Relaxed structures: Ba2Zn2OSe2F2

In Ba2Zn2OSe2F2, every Ba atom was replaced by Ca or Sr. Each began in the structure of Ba2Zn2OSe2F2, and the atoms and the lattice relaxed within its symmetry.

Ba2Zn2OSe2F2 (I4/mmm), relaxed in r2SCAN+D4:
{"group": "I4/mmm", "cell": {"a": 4.19, "c": 19.558}, "sites": [["Ba", "4e", 0, 0, 0.1696], ["F", "4d", 0, 0.5, 0.25], ["O", "2a", 0, 0, 0], ["Se", "4e", 0, 0, 0.4092], ["Zn", "4c", 0, 0.5, 0]]}

Ca2Zn2OSe2F2 (I4/mmm), unstable to distortion according to a learned potential, relaxed in PBEsol:
{"group": "I4/mmm", "cell": {"a": 3.979, "c": 17.897}, "sites": [["Ca", "4e", 0, 0, 0.1799], ["F", "4d", 0, 0.5, 0.25], ["O", "2a", 0, 0, 0], ["Se", "4e", 0, 0, 0.3964], ["Zn", "4c", 0, 0.5, 0]]}

Sr2Zn2OSe2F2 (I4/mmm), unstable to distortion according to a learned potential, relaxed in PBEsol:
{"group": "I4/mmm", "cell": {"a": 4.08, "c": 18.378}, "sites": [["F", "4d", 0, 0.5, 0.25], ["O", "2a", 0, 0, 0], ["Se", "4e", 0, 0, 0.4018], ["Sr", "4e", 0, 0, 0.1745], ["Zn", "4c", 0, 0.5, 0]]}

Sr2Zn2OSe2F2 (I4/mmm), unstable to distortion according to a learned potential, relaxed in r2SCAN+D4:
{"group": "I4/mmm", "cell": {"a": 4.085, "c": 18.595}, "sites": [["F", "4d", 0, 0.5, 0.25], ["O", "2a", 0, 0, 0], ["Se", "4e", 0, 0, 0.4021], ["Sr", "4e", 0, 0, 0.1747], ["Zn", "4c", 0, 0.5, 0]]}

Sr2Zn2OSe2F2 (I4/mmm), held on the lattice of Ba2Zn2OSe2F2, relaxed in r2SCAN:
{"group": "I4/mmm", "cell": {"a": 4.201, "c": 19.658}, "sites": [["F", "4d", 0, 0.5, 0.25], ["O", "2a", 0, 0, 0], ["Se", "4e", 0, 0, 0.4049], ["Sr", "4e", 0, 0, 0.1768], ["Zn", "4c", 0, 0.5, 0]]}

Sr2Zn2OSe2F2 (I4/mmm), held on the lattice of Ba2Zn2OSe2F2, relaxed in PBEsol:
{"group": "I4/mmm", "cell": {"a": 4.179, "c": 19.255}, "sites": [["F", "4d", 0, 0.5, 0.25], ["O", "2a", 0, 0, 0], ["Se", "4e", 0, 0, 0.4045], ["Sr", "4e", 0, 0, 0.1764], ["Zn", "4c", 0, 0.5, 0]]}
